Relaxed structures: WMoS4

In WMoS4, every S atom was replaced by Se or Te. Each began in the structure of WMoS4, and the atoms and the lattice relaxed within its symmetry.

WMoTe4 (P-6m2), relaxed in rev-vdW-DF2 (Quantum ESPRESSO):
{"group": "P-6m2", "cell": {"a": 3.541, "c": 14.186}, "sites": [["Mo", "1e", "2/3", "1/3", 0], ["Te", "2h", "1/3", "2/3", 0.1276], ["Te", "2i", "2/3", "1/3", 0.372], ["W", "1d", "1/3", "2/3", 0.5]]}

WMoSe4 (P-6m2), held on the lattice of WMoS4, relaxed in rev-vdW-DF2 (Quantum ESPRESSO):
{"group": "P-6m2", "cell": {"a": 3.171, "c": 12.394}, "sites": [["Mo", "1e", "2/3", "1/3", 0], ["Se", "2h", "1/3", "2/3", 0.1369], ["Se", "2i", "2/3", "1/3", 0.362], ["W", "1d", "1/3", "2/3", 0.5]]}
